RuCo2PdSi8 (R3m)

RuCo2PdSi8 was modelled from RuCo2NiSi8 (R3m; itself made from CoSi2 by substitution) by replacing Ni by Pd.

The geometry is from PBE (VASP, 450 eV cutoff) under symmetry constraints. Values from the machine-learned potential PET-OMat-S follow a separate relaxation.

Computing times, on virtual CPUs of a shared server
Method | k-points | One run
PBE (VASP) | 10×10×10 | 2.1 min on 8 CPUs
PET-OMat-S | n/a | under 1 s on 1 CPU
One run is the wall time to compute the 12-atom cell from scratch, at fixed geometry with those k-points, plus any analysis of its bands, orbitals and charges, which differs between methods.

A machine-learned potential finds that this structure, once disturbed, distorts and gains at least 6 meV per atom. The density of states is a broadened average over interpolated bands, and can be 20% or more from the value at the Fermi level itself. The properties listed below are for a state with no moment on Co.

Method | Formation energy (eV/atom) | Volume per atom (Å³) | Bulk modulus (GPa) | Density of states within 0.4 eV of E_F (states/eV per atom)
PBE | −0.355 | 14.20 | n/a | 0.34
PET-OMat-S | −0.351 | 14.24 | 141 | n/a

It has no band gap in PBE, and the states at the Fermi level are mainly Co d, Ru d and Si p.

At 0 K, PET-OMat-S finds it unstable, with imaginary vibration in a supercell of 48 atoms (down to 117i cm⁻¹).

data_RuCo2PdSi8
_symmetry_space_group_name_H-M 'R3m'
_symmetry_Int_Tables_number 160
_cell_length_a 3.844
_cell_length_b 3.844
_cell_length_c 39.959
_cell_angle_alpha 90
_cell_angle_beta 90
_cell_angle_gamma 120
loop_
_atom_site_label
_atom_site_fract_x
_atom_site_fract_y
_atom_site_fract_z
Si1 0 0 0.0617
Si2 0 0 0.6895
Si3 0 0 0.8037
Si4 0 0 0.4335
Si5 0 0 0.5577
Si6 0 0 0.1885
Si7 0 0 0.3184
Si8 0 0 0.9469
Co1 0 0 0.0031
Co2 0 0 0.747
Pd1 0 0 0.2532
Ru1 0 0 0.4967